Relaxed structures: AlB2As3

In AlB2As3, every Al atom was replaced by Sc, In or Sb. Each began in the structure of AlB2As3, and the atoms and the lattice relaxed within its symmetry.

InB2As3 (P-3m1), unstable to distortion according to a learned potential, relaxed in PBE+D3(BJ) (VASP):
{"group": "P-3m1", "cell": {"a": 3.375, "c": 21.035}, "sites": [["As", "2d", "1/3", "2/3", 0.1999], ["As", "2d", "1/3", "2/3", 0.5364], ["As", "2d", "1/3", "2/3", 0.9251], ["B", "2c", 0, 0, 0.0419], ["B", "2c", 0, 0, 0.2254], ["In", "2c", 0, 0, 0.3418]]}

ScB2As3 (P-3m1), held on the lattice of AlB2As3, relaxed in PBE+D3(BJ) (VASP):
{"group": "P-3m1", "cell": {"a": 3.361, "c": 19.804}, "sites": [["As", "2d", "1/3", "2/3", 0.2394], ["As", "2d", "1/3", "2/3", 0.5523], ["As", "2d", "1/3", "2/3", 0.9196], ["B", "2c", 0, 0, 0.0448], ["B", "2c", 0, 0, 0.2136], ["Sc", "2c", 0, 0, 0.3481]]}
